Relaxed structures: Ca2SbPO6

Hydrostatic pressure was applied to Ca2SbPO6. The atoms and the lattice relaxed at each pressure.

Ca2SbPO6 (Fm-3m), at 4 GPa, relaxed in PBE (VASP):
{"group": "Fm-3m", "cell": {"a": 7.8}, "sites": [["Ca", "8c", 0.25, 0.25, 0.25], ["O", "24e", 0, 0, 0.2207], ["P", "4a", 0, 0, 0], ["Sb", "4b", 0, 0, 0.5]]}

Ca2SbPO6 (Fm-3m), at 8 GPa, relaxed in PBE (VASP):
{"group": "Fm-3m", "cell": {"a": 7.743}, "sites": [["Ca", "8c", 0.25, 0.25, 0.25], ["O", "24e", 0, 0, 0.221], ["P", "4a", 0, 0, 0], ["Sb", "4b", 0, 0, 0.5]]}

Ca2SbPO6 (Fm-3m), at 12 GPa, relaxed in PBE (VASP):
{"group": "Fm-3m", "cell": {"a": 7.691}, "sites": [["Ca", "8c", 0.25, 0.25, 0.25], ["O", "24e", 0, 0, 0.2212], ["P", "4a", 0, 0, 0], ["Sb", "4b", 0, 0, 0.5]]}
